Relaxed structures: YTaO4

A uniaxial stress strained YTaO4 along [010]. Positive strain is tensile. Indices refer to the conventional cell of the ordered crystal (P2/c). The atoms and the rest of the lattice relaxed, so that the only stress is the imposed one.

YTaO4 (P2/c), -2% uniaxial strain along [010], relaxed in PBE (VASP):
{"group": "P2/c", "cell": {"a": 5.171, "b": 5.428, "c": 5.362, "beta": 96.82}, "sites": [["O", "4g", 0.2501, 0.4187, 0.6002], ["O", "4g", 0.268, 0.0623, 0.9911], ["Ta", "2f", 0.5, 0.1945, 0.75], ["Y", "2e", 0, 0.2659, 0.25]]}

YTaO4 (P2/c), -1% uniaxial strain along [010], relaxed in PBE (VASP):
{"group": "P2/c", "cell": {"a": 5.159, "b": 5.484, "c": 5.348, "beta": 96.66}, "sites": [["O", "4g", 0.2497, 0.4154, 0.6003], ["O", "4g", 0.2689, 0.0646, 0.995], ["Ta", "2f", 0.5, 0.1932, 0.75], ["Y", "2e", 0, 0.2673, 0.25]]}

YTaO4 (P2/c), +1% uniaxial strain along [010], relaxed in PBE (VASP):
{"group": "P2/c", "cell": {"a": 5.138, "b": 5.595, "c": 5.324, "beta": 96.23}, "sites": [["O", "4g", 0.2487, 0.4082, 0.6011], ["O", "4g", 0.2715, 0.07, 0.0041], ["Ta", "2f", 0.5, 0.1901, 0.75], ["Y", "2e", 0, 0.2714, 0.25]]}

YTaO4 (P2/c), +2% uniaxial strain along [010], relaxed in PBE (VASP):
{"group": "P2/c", "cell": {"a": 5.128, "b": 5.65, "c": 5.314, "beta": 95.94}, "sites": [["O", "4g", 0.2481, 0.4042, 0.6019], ["O", "4g", 0.2735, 0.0734, 0.0099], ["Ta", "2f", 0.5, 0.1882, 0.75], ["Y", "2e", 0, 0.2746, 0.25]]}

YTaO4 (P2/c), +2% uniaxial strain along [010], other dimensions held, relaxed in PBE (VASP):
{"group": "P2/c", "cell": {"a": 5.148, "b": 5.65, "c": 5.335, "beta": 96.46}, "sites": [["O", "4g", 0.2476, 0.4036, 0.6029], ["O", "4g", 0.2743, 0.074, 0.0097], ["Ta", "2f", 0.5, 0.1869, 0.75], ["Y", "2e", 0, 0.2744, 0.25]]}
